Relaxed structures: Nb3Ga

In Nb3Ga, one Ga atom in 8 was replaced by Si, Sn or Pb. All runs used one cell of 32 atoms, in which the atoms and the lattice relaxed.

Si substituting for Ga in Nb3Ga (Pm-3n), 1 in 8, relaxed in PBE (VASP):
{"group": "Im-3", "cell": {"a": 10.336}, "sites": [["Ga", "6b", 0, 0, 0.5], ["Ga", "8c", 0.25, 0.25, 0.25], ["Nb", "24g", 0, 0.1242, 0.2453], ["Nb", "24g", 0, 0.3761, 0.2511], ["Si", "2a", 0, 0, 0]]}

Sn substituting for Ga in Nb3Ga (Pm-3n), 1 in 8, relaxed in PBE (VASP):
{"group": "Im-3", "cell": {"a": 10.389}, "sites": [["Ga", "6b", 0, 0, 0.5], ["Ga", "8c", 0.25, 0.25, 0.25], ["Nb", "24g", 0, 0.1262, 0.2559], ["Nb", "24g", 0, 0.3756, 0.2488], ["Sn", "2a", 0, 0, 0]]}

Pb substituting for Ga in Nb3Ga (Pm-3n), 1 in 8, relaxed in PBE (VASP):
{"group": "Im-3", "cell": {"a": 10.405}, "sites": [["Ga", "6b", 0, 0, 0.5], ["Ga", "8c", 0.25, 0.25, 0.25], ["Nb", "24g", 0, 0.1263, 0.259], ["Nb", "24g", 0, 0.3754, 0.2484], ["Pb", "2a", 0, 0, 0]]}
